Relaxed structures: Zr2CrMnCo2

Biaxial strain was applied to Zr2CrMnCo2 in the (100) plane. Positive strain is tensile. Indices refer to the conventional cell of the ordered crystal (Cmcm). On the hexagonal axes of the simpler crystal in which Co and Mn aren't told apart, (100) is of the type {11-20}. The atoms and the rest of the lattice relaxed, so that the only stress is the imposed one.

Zr2CrMnCo2 (Cmcm), spin-polarized, relaxed in HSE06 (doubtful):
{"group": "Cmcm", "cell": {"a": 5.131, "b": 8.864, "c": 9.019}, "sites": [["Co", "8g", 0.2452, 0.4404, 0.25], ["Cr", "4a", 0, 0, 0], ["Mn", "4c", 0, 0.195, 0.25], ["Zr", "8f", 0, 0.3339, 0.5682]]}

Zr2CrMnCo2 (Cmcm), -3% biaxial strain in the (100) plane, spin-polarized, relaxed in PBEsol:
{"group": "Cmcm", "cell": {"a": 5.119, "b": 8.229, "c": 7.551}, "sites": [["Co", "8g", 0.2448, 0.4127, 0.25], ["Cr", "4a", 0, 0, 0], ["Mn", "4c", 0, 0.1629, 0.25], ["Zr", "8f", 0, 0.3321, 0.5603]]}

Zr2CrMnCo2 (Cmcm), -3% biaxial strain in the (100) plane, spin-polarized, relaxed in r2SCAN (doubtful):
{"group": "Cmcm", "cell": {"a": 5.059, "b": 8.48, "c": 8.152}, "sites": [["Co", "8g", 0.2484, 0.4203, 0.25], ["Cr", "4a", 0, 0, 0], ["Mn", "4c", 0, 0.1737, 0.25], ["Zr", "8f", 0, 0.332, 0.5643]]}

Zr2CrMnCo2 (Cmcm), -3% biaxial strain in the (100) plane, spin-polarized, relaxed in HSE06 (doubtful):
{"group": "Cmcm", "cell": {"a": 5.159, "b": 8.461, "c": 8.769}, "sites": [["Co", "8g", 0.2424, 0.0708, 0.75], ["Cr", "4a", 0, 0, 0], ["Mn", "4c", 0, 0.1852, 0.25], ["Zr", "8f", 0, 0.3327, 0.5698]]}

Zr2CrMnCo2 (Cmcm), -1.5% biaxial strain in the (100) plane, spin-polarized, relaxed in PBEsol (doubtful):
{"group": "Cmcm", "cell": {"a": 5.058, "b": 8.357, "c": 7.667}, "sites": [["Co", "8g", 0.2458, 0.4114, 0.25], ["Cr", "4a", 0, 0, 0], ["Mn", "4c", 0, 0.1621, 0.25], ["Zr", "8f", 0, 0.3329, 0.5605]]}

Zr2CrMnCo2 (Cmcm), -1.5% biaxial strain in the (100) plane, spin-polarized, relaxed in r2SCAN (doubtful):
{"group": "Cmcm", "cell": {"a": 4.989, "b": 8.612, "c": 8.278}, "sites": [["Co", "8g", 0.2466, 0.4204, 0.25], ["Cr", "4a", 0, 0, 0], ["Mn", "4c", 0, 0.1725, 0.25], ["Zr", "8f", 0, 0.3322, 0.5638]]}

Zr2CrMnCo2 (Cmcm), -1.5% biaxial strain in the (100) plane, spin-polarized, relaxed in HSE06 (doubtful):
{"group": "Cmcm", "cell": {"a": 5.114, "b": 8.592, "c": 8.904}, "sites": [["Co", "8g", 0.2429, 0.0711, 0.75], ["Cr", "4a", 0, 0, 0], ["Mn", "4c", 0, 0.1844, 0.25], ["Zr", "8f", 0, 0.3327, 0.5702]]}

Zr2CrMnCo2 (Cmcm), +1.5% biaxial strain in the (100) plane, spin-polarized, relaxed in PBEsol (doubtful):
{"group": "Cmcm", "cell": {"a": 4.956, "b": 8.611, "c": 7.901}, "sites": [["Co", "8g", 0.2464, 0.4098, 0.75], ["Cr", "4a", 0, 0, 0], ["Mn", "4c", 0, 0.1612, 0.75], ["Zr", "8f", 0, 0.334, 0.0613]]}

Zr2CrMnCo2 (Cmcm), +1.5% biaxial strain in the (100) plane, spin-polarized, relaxed in r2SCAN (doubtful):
{"group": "Cmcm", "cell": {"a": 4.9, "b": 8.874, "c": 8.53}, "sites": [["Co", "8g", 0.2481, 0.4209, 0.75], ["Cr", "4a", 0, 0, 0], ["Mn", "4c", 0, 0.1729, 0.75], ["Zr", "8f", 0, 0.3333, 0.0635]]}

Zr2CrMnCo2 (Cmcm), +1.5% biaxial strain in the (100) plane, spin-polarized, relaxed in HSE06 (doubtful):
{"group": "Cmcm", "cell": {"a": 5.131, "b": 8.854, "c": 9.175}, "sites": [["Co", "8g", 0.2497, 0.0508, 0.75], ["Cr", "4a", 0, 0, 0], ["Mn", "4c", 0, 0.2038, 0.25], ["Zr", "8f", 0, 0.3345, 0.5694]]}

Zr2CrMnCo2 (Cmcm), +3% biaxial strain in the (100) plane, spin-polarized, relaxed in PBEsol (doubtful):
{"group": "Cmcm", "cell": {"a": 4.909, "b": 8.738, "c": 8.018}, "sites": [["Co", "8g", 0.2464, 0.4092, 0.75], ["Cr", "4a", 0, 0, 0], ["Mn", "4c", 0, 0.1608, 0.75], ["Zr", "8f", 0, 0.3344, 0.0619]]}

Zr2CrMnCo2 (Cmcm), +3% biaxial strain in the (100) plane, spin-polarized, relaxed in r2SCAN (doubtful):
{"group": "Cmcm", "cell": {"a": 4.858, "b": 9.005, "c": 8.656}, "sites": [["Co", "8g", 0.2492, 0.4214, 0.75], ["Cr", "4a", 0, 0, 0], ["Mn", "4c", 0, 0.1734, 0.75], ["Zr", "8f", 0, 0.3339, 0.0633]]}

Zr2CrMnCo2 (Cmcm), +3% biaxial strain in the (100) plane, spin-polarized, relaxed in HSE06 (doubtful):
{"group": "Cmcm", "cell": {"a": 5.088, "b": 8.985, "c": 9.311}, "sites": [["Co", "8g", 0.2475, 0.4439, 0.75], ["Cr", "4a", 0, 0, 0], ["Mn", "4c", 0, 0.198, 0.75], ["Zr", "8f", 0, 0.3353, 0.0694]]}

Zr2CrMnCo2 (Cmcm), +3% biaxial strain in the (100) plane, other dimensions held, spin-polarized, relaxed in PBEsol (doubtful):
{"group": "Cmcm", "cell": {"a": 5.005, "b": 8.738, "c": 8.018}, "sites": [["Co", "8g", 0.2464, 0.4093, 0.75], ["Cr", "4a", 0, 0, 0], ["Mn", "4c", 0, 0.1606, 0.75], ["Zr", "8f", 0, 0.3341, 0.0614]]}

Zr2CrMnCo2 (Cmcm), +3% biaxial strain in the (100) plane, other dimensions held, spin-polarized, relaxed in r2SCAN (doubtful):
{"group": "Cmcm", "cell": {"a": 4.942, "b": 9.005, "c": 8.656}, "sites": [["Co", "8g", 0.2488, 0.4218, 0.75], ["Cr", "4a", 0, 0, 0], ["Mn", "4c", 0, 0.1736, 0.75], ["Zr", "8f", 0, 0.3335, 0.063]]}

Zr2CrMnCo2 (Cmcm), +3% biaxial strain in the (100) plane, other dimensions held, spin-polarized, relaxed in HSE06 (doubtful):
{"group": "Cmcm", "cell": {"a": 5.075, "b": 8.985, "c": 9.311}, "sites": [["Co", "8g", 0.248, 0.446, 0.75], ["Cr", "4a", 0, 0, 0], ["Mn", "4c", 0, 0.2003, 0.75], ["Zr", "8f", 0, 0.3352, 0.0691]]}
